Relaxed structures: Ni6BSi2

Shear strain was applied to Ni6BSi2 between [1-100] and [11-20]. The strain is the decrease of the right angle between them, in hundredths of a radian. Only the atoms relaxed in the strained cells.

Ni6BSi2 (P-62m), +0.75% shear strain between [1-100] and [11-20], relaxed in PBE (VASP):
{"group": "Pm", "cell": {"a": 6.108, "b": 2.862, "c": 6.128, "beta": 119.68}, "sites": [["B", "1a", 0.9988, 0, 0.9994], ["Ni", "1a", 0.0003, 0, 0.6103], ["Ni", "1a", 0.39, 0, 0.3899], ["Ni", "1a", 0.6104, 0, 0.0002], ["Ni", "1b", 0.0001, 0.5, 0.2443], ["Ni", "1b", 0.2442, 0.5, 0.0001], ["Ni", "1b", 0.7557, 0.5, 0.7556], ["Si", "1b", 0.3336, 0.5, 0.6669], ["Si", "1b", 0.6669, 0.5, 0.3334]]}

Ni6BSi2 (P-62m), +1.5% shear strain between [1-100] and [11-20], relaxed in PBE (VASP):
{"group": "Pm", "cell": {"a": 6.088, "b": 2.862, "c": 6.128, "beta": 119.35}, "sites": [["B", "1a", 0.9977, 0, 0.9988], ["Ni", "1a", 0.0006, 0, 0.6104], ["Ni", "1a", 0.3902, 0, 0.39], ["Ni", "1a", 0.6106, 0, 0.0004], ["Ni", "1b", 0.0002, 0.5, 0.2443], ["Ni", "1b", 0.2441, 0.5, 0.0001], ["Ni", "1b", 0.7556, 0.5, 0.7555], ["Si", "1b", 0.3338, 0.5, 0.6671], ["Si", "1b", 0.6671, 0.5, 0.3334]]}

Ni6BSi2 (P-62m), +2.25% shear strain between [1-100] and [11-20], relaxed in PBE (VASP):
{"group": "Pm", "cell": {"a": 6.069, "b": 2.862, "c": 6.129, "beta": 119.03}, "sites": [["B", "1a", 0.9966, 0, 0.9983], ["Ni", "1a", 0.0008, 0, 0.6104], ["Ni", "1a", 0.3903, 0, 0.3901], ["Ni", "1a", 0.6109, 0, 0.0006], ["Ni", "1b", 0.0004, 0.5, 0.2444], ["Ni", "1b", 0.2441, 0.5, 0.0001], ["Ni", "1b", 0.7556, 0.5, 0.7553], ["Si", "1b", 0.3341, 0.5, 0.6674], ["Si", "1b", 0.6673, 0.5, 0.3335]]}
